Relaxed structures: Y3CuAl3Ge2

Films of Y3CuAl3Ge2 with (10-10) faces were cut to different thicknesses. Each has the bulk's composition, and bare surfaces. Indices refer to the conventional cell of the ordered crystal (P-62m). The in-plane lattice was held at the bulk's, and all atoms relaxed.

Y3CuAl3Ge2 (P-62m), relaxed in PBEsol:
{"group": "P-62m", "cell": {"a": 6.953, "c": 4.117}, "sites": [["Al", "3f", 0, 0.2319, 0], ["Cu", "1b", 0, 0, 0.5], ["Ge", "2c", "1/3", "2/3", 0], ["Y", "3g", 0, 0.597, 0.5]]}

The (10-10) surface of Y3CuAl3Ge2 (P-62m), 6.0 Å film, relaxed in PBEsol:
9
Lattice="6.9535 0 0 0 4.1173 0 0 0 17.8544" pbc="T T F"
Y 4.935 0 6.539
Ge 6.882 2.059 6.883
Al 2.644 2.059 7.55
Y 0.653 0 8.927
Cu 3.496 0 8.927
Al 5.173 2.059 8.927
Al 2.644 2.059 10.304
Ge 6.882 2.059 10.971
Y 4.935 0 11.315

The (10-10) surface of Y3CuAl3Ge2 (P-62m), 12.0 Å film, relaxed in PBEsol:
18
Lattice="6.9535 0 0 0 4.1173 0 0 0 23.8763" pbc="T T F"
Y 4.857 0 6.576
Ge 6.822 2.059 6.916
Al 2.646 2.059 7.554
Y 0.681 0 8.871
Cu 3.498 0 9.012
Al 5.144 2.059 8.959
Al 2.691 2.059 10.316
Ge 0.018 2.059 10.92
Y 4.932 0 11.412
Y 1.455 0 12.464
Ge 3.495 2.059 12.956
Al 6.168 2.059 13.56
Cu 0.022 0 14.864
Al 1.668 2.059 14.918
Y 4.158 0 15.005
Al 6.123 2.059 16.322
Ge 3.345 2.059 16.961
Y 1.38 0 17.3

The (10-10) surface of Y3CuAl3Ge2 (P-62m), 18.1 Å film, relaxed in PBEsol:
27
Lattice="6.9535 0 0 0 4.1173 0 0 0 29.8981" pbc="T T F"
Y 4.848 0 6.584
Ge 6.809 2.059 6.92
Al 2.621 2.059 7.566
Y 0.66 0 8.88
Cu 3.469 0 9.002
Al 5.123 2.059 8.958
Al 2.658 2.059 10.329
Ge 0.007 2.059 10.938
Y 4.91 0 11.386
Y 1.441 0 12.51
Ge 3.517 2.059 12.954
Al 6.196 2.059 13.557
Cu 0.045 0 14.949
Y 4.183 0 14.949
Al 1.651 2.059 14.949
Al 6.196 2.059 16.341
Ge 3.517 2.059 16.944
Y 1.441 0 17.388
Y 4.91 0 18.512
Ge 0.007 2.059 18.96
Al 2.658 2.059 19.57
Cu 3.469 0 20.896
Al 5.123 2.059 20.94
Y 0.66 0 21.018
Al 2.621 2.059 22.332
Ge 6.809 2.059 22.978
Y 4.848 0 23.314
